Au2AgAl (Cmmm)

This crystal was derived from Au2AgZn (Cmmm) by replacing Zn by Al.

Method
The DFT code relaxed the cell in PBEsol, with the DFT code's soft PAW datasets, plane waves to 420 eV, Gaussian smearing of 0.1 eV. A copy was also relaxed with the hybrid HSE03+SOC.

Computing times, on virtual CPUs of a shared AMD EPYC server
Method | k-points | One run
PBEsol | 8×8×12 | 29 s on 1 CPU
r2SCAN | 8×8×12 | 44 s on 1 CPU
HSE03+SOC | 7×7×10 | 78 s on 12 CPUs
One run is the wall time to compute the 4-atom cell from scratch, at fixed geometry with those k-points, plus any analysis of its bands, orbitals and charges, which differs between methods.

A machine-learned potential finds that this structure, once disturbed, distorts and gains at least 29 meV per atom. The plasma energy is the unscreened one, from the bands' slopes on the Fermi surface, which was sampled on a fine grid of its own, and not on the k-mesh. It is not the plasmon's energy, which is shifted by transitions between bands. Among metals that have been measured, Drude fits to optical data mostly come within 10% of such values for simple and noble metals. They are up to about 40% lower for transition metals and their compounds, and lower still for strongly correlated ones. The mean over directions is a root mean square. Spin-orbit coupling can matter with Au: in tests on metals with 5d elements, it lowered the plasma energy by 5% typically and 17% at most. The product ρλ of resistivity and mean free path follows from the Fermi surface alone, which was sampled on a fine grid of its own, and not on the k-mesh. It assumes one mean free path λ for all electrons, and gives neither ρ nor λ by itself. The smaller it is, the less resistivity a thin film's or wire's surfaces add. As a guide to real films it is rough: among metals that have been measured, fits to resistivity against thickness match it for some, and are larger for most, at times tenfold. The mean over directions is a harmonic one. Spin-orbit coupling can matter with Au: in tests on W and Pt, it raised ρλ by 10 to 25%. HSE03+SOC tends to make a metal's bands too wide and its moments too large, so a GGA is often nearer to measurement. HSE03 is the screened hybrid HSE with about the range that was first printed for it, which is shorter than HSE06's.

Structure
The crystal is orthorhombic, Cmmm (No. 65), with a = 5.826 Å, b = 7.204 Å, c = 3.133 Å. Its sites are Al 2b (0, 1/2, 0); Ag 2a (0, 0, 0); Au 4f (1/4, 1/4, 1/2).

Properties
Property | PBEsol | HSE03+SOC
Formation energy (eV/atom) | −0.228 | n/a
Volume per atom (Å³) | 16.44 | 16.80
Drude plasma energy (mean over directions), in eV | 7.58 | n/a
Resistivity times mean free path, ρλ (mean over directions), in 10⁻¹⁶ Ω m² | 9.91 | n/a

It has no band gap in PBEsol. It has none in HSE03+SOC either. The hybrid HSE06 in a DFT program has no result, as it relaxes the crystal to another structure.

Stability
At 0 K, PBEsol finds it unstable, with imaginary vibration at the zone centre (down to 41i cm⁻¹).